Tetragonal Sr2Se3 from first principles

This crystal was built from Ba2Se3 (I41md) by replacing Ba by Sr.

Method
The geometry is from r2SCAN (our DFT code, 500 eV cutoff) under symmetry constraints. Values from the hybrid HSE06 (our DFT code) and PBEsol (our DFT code) follow a separate relaxation.

Computing times, on virtual CPUs of a shared AMD EPYC server
Method | k-points | One run
r2SCAN (our DFT code) | 5×5×5 | 90 s on 1 CPU
r2SCAN (GPAW) | 5×5×5 | not given
PBEsol (our DFT code) | 5×5×5 | 47 s on 1 CPU
mBJ (VASP) | 5×5×5 | not given
HSE06 (our DFT code) | 3×3×3 | 56 s on 2 CPUs
HISS+SOC (our DFT code) | 3×3×3 | 4 min on 6 CPUs
One run is the wall time to compute the 10-atom cell from scratch, at fixed geometry with those k-points, plus any analysis of its bands, orbitals and charges, which differs between methods. Semilocal runs correct the energies, forces and stresses of HSE06 (our DFT code) and HISS+SOC (our DFT code) for a coarse k-mesh, and a single run's time leaves them out.

The HSE06 k-mesh is coarse, which can put its gap about 0.05 eV off.

Structure
The crystal is tetragonal (I41md). Its primitive cell in JSON:
{"lattice_angstrom": [[-5.9654, 0.0, 0.0], [0.0, 5.9654, 0.0], [2.9827, -2.9827, -7.9947]], "species": ["Se", "Se", "Se", "Se", "Se", "Se", "Sr", "Sr", "Sr", "Sr"], "fractional": [[0.802, 0.802, 0.604], [0.552, 0.052, 0.104], [0.1659, 0.4648, 0.3317], [0.2148, 0.4159, 0.8317], [0.1659, 0.8669, 0.3317], [0.6169, 0.4159, 0.8317], [0.9995, 0.9995, 0.9991], [0.7495, 0.2495, 0.4991], [0.5997, 0.5997, 0.1993], [0.3497, 0.8497, 0.6993]]}

Properties
Method | Band gap (eV) | Formation energy (eV/atom) | Volume per atom (Å³) | Bulk modulus (GPa)
r2SCAN | 0.68 | −1.783 | 28.45 | n/a
HSE06 | 1.27 | −1.692 | 28.42 | n/a
PBEsol | 0.21 | −1.556 | 27.02 | 39

In r2SCAN the gap is nearly direct; the valence edge is mainly Se p; the conduction edge is mainly Se p. The hybrid HISS+SOC in our DFT code disagrees on the band gap, giving 1.65 eV.

Stability
At 0 K, r2SCAN finds no imaginary vibration at the zone centre, though local-orbital LDA in the program SIESTA finds a vibration that is very soft or unstable.